Crystal record: Ti2AlGaO6 (R3)

This crystal was derived from TiAlO3 (R3c; itself made from Al2O3 by substitution) by replacing 50% of the Al by Ga in an ordered pattern.

Quantum ESPRESSO relaxed the cell in PBEsol, with PseudoDojo 0.4.1 norm-conserving PBEsol pseudopotentials, cutoffs of 80 Ry for the orbitals and 320 Ry for the density, and Gaussian smearing of 0.1 eV. A copy was also relaxed with the machine-learned potential MACE-MPA-0.

Computing times, on virtual CPUs of a shared server
Method | k-points | One run
PBEsol (Quantum ESPRESSO) | 7×7×7 | 4.7 min on 8 CPUs
SCAN (VASP) | 7×7×7 | not given
MACE-MPA-0 | n/a | under 1 s on 1 CPU
One run is the wall time to compute the 10-atom cell from scratch, at fixed geometry with those k-points, plus any analysis of its bands, orbitals and charges, which differs between methods.

The density of states is a broadened average over interpolated bands, and can be 20% or more from the value at the Fermi level itself. PBEsol often misses the gap of magnetic compounds like this one. The spins were started parallel, and another order may lie lower. The k-mesh alone can make changes of about 3% in the density of states, so its trend here is hardly resolved.

Property | Method and value
Formation energy (eV/atom) | PBEsol gives −2.637, MACE-MPA-0 gives −2.698
Spin moment per atom (μB) | PBEsol gives 0.20
Volume per atom (Å³) | PBEsol gives 9.79, MACE-MPA-0 gives 10.13
Bulk modulus (GPa) | MACE-MPA-0 gives 180
Density of states within 0.4 eV of E_F (states/eV per atom) | PBEsol gives 0.50

It has no band gap in PBEsol, and the states at the Fermi level are mainly Ti d.

At 0 K, MACE-MPA-0 finds no imaginary vibration in a supercell of 80 atoms. Its PBEsol energy of mixing from TiAlO3 and TiGaO3 in the R3c structure is +3 meV/atom.

{"space_group": "R3 (No. 146, hexagonal axes)", "abc_angstrom": [5.015, 5.015, 13.489], "angles": [90, 90, 120], "sites": [["O", "9b", 0.6445, 0.011, 0.0818], ["O", "9b", 0.302, 0.0108, 0.2516], ["Ga", "3a", 0, 0, 0.8572], ["Al", "3a", 0, 0, 0.3494], ["Ti", "3a", 0, 0, 0.6502], ["Ti", "3a", 0, 0, 0.143]]}